Orthorhombic La4Fe3Si5 from first principles

The starting structure is that of Sr4Zn3Si5 (P-6m2), with Zn replaced by Fe, and Sr replaced by La.

Method
VASP relaxed the atoms and the lattice in PBE, with PBE PAW potentials (Si, Fe_pv, La), a 520 eV cutoff, Gaussian smearing of 0.1 eV and 7×4×2 k-points along the computed cell's own vectors. The spins are collinear and spin–orbit coupling is left out, so no moment has an orbital part. An atom's moment is the part within a sphere round it, so the atoms' moments needn't add up to the cell's. In a test, such moments on V to Ni lay typically 0.2 to 0.4 μB from measured ordered moments. In a test, a search of spin orders like the one below ended with antiparallel spins for three in four known antiferromagnets, and with parallel ones for seven in eight ferromagnets.

Computing times, on virtual CPUs of a shared Intel Xeon server
Method | k-points | Work | Runs | Total CPU time
PBE (VASP) | 7×4×2 | 1 cell of 24 atoms, relaxed | 9 | 59 h
A total includes any relaxation, mostly from another method's geometry, and further runs for band edges, spin states, other properties or references, whose cells and meshes can differ.

The relaxed crystal lies within 0.1 Å of the higher symmetry P-6m2. In a test of crystals so near a higher symmetry, about one in twenty had stopped over 1 meV per atom short of its minimum. The PBE formation energy is against the pure elements, each relaxed by the same method, and has no fitted corrections. In a test on known compounds, such values lay typically 0.05 eV per atom from measured enthalpies, and over 0.18 in one case of ten. It doesn't show whether the crystal is stable against other compounds.

Structure
The crystal is orthorhombic (Amm2). Its 24-atom cell in fractional coordinates:
a, b, c = 4.085, 7.057, 17.405 Å; α, β, γ = 90°, 90°, 90°
Si 0.5 0.1654 0.2508
Si 0.5 0.1654 0.7492
Si 0 0.0007 0
Si 0 0.0013 0.5
Si 0.5 0.1674 0
Si 0 0.6654 0.2508
Si 0 0.6654 0.7492
Si 0.5 0.5007 0
Si 0.5 0.5013 0.5
Si 0 0.6674 0
Fe 0.5 0.17 0.5
Fe 0 0.9966 0.2549
Fe 0 0.9966 0.7451
Fe 0 0.67 0.5
Fe 0.5 0.4966 0.2549
Fe 0.5 0.4966 0.7451
La 0 0.335 0.1285
La 0 0.3332 0.624
La 0 0.3332 0.376
La 0 0.335 0.8715
La 0.5 0.835 0.1285
La 0.5 0.8332 0.624
La 0.5 0.8332 0.376
La 0.5 0.835 0.8715

Spin moments in μB, in the same order of atoms:
PBE: 0.01 0.01 0.00 −0.02 0.00 −0.01 −0.01 0.00 0.02 0.00 1.63 −1.77 −1.77 −1.64 1.77 1.77 −0.02 −0.05 −0.05 −0.02 0.02 0.05 0.05 0.02

Results
Property | Method and value
Net spin moment of the 24-atom cell | PBE gives 0.00 μB
Formation energy | PBE gives −0.473 eV/atom
Volume | PBE gives 20.91 Å³ per atom

In PBE the state given has antiparallel spins that cancel, and no gap or one of under 0.1 eV. Its spins started with sizes of 3 μB on Fe. The cell was doubled to hold this order. The crystal was first relaxed from a start with parallel spins, and two other patterns of signs were then tried at that geometry. The lower lay 38 meV per atom of Fe below the first state, so it was relaxed in its turn and is the one given. The first had antiparallel spins that don't cancel, with a net moment of 2.02 μB for this cell. An order that wasn't tried may lie lower. The relaxation kept the symmetry of the atoms and their starting spins. Any distortions of under 0.02 Å were then averaged out. The crystal started in the space group P-6m2 and ended in Amm2. That change may belong to this one state at 0 K, and need not be seen in a sample.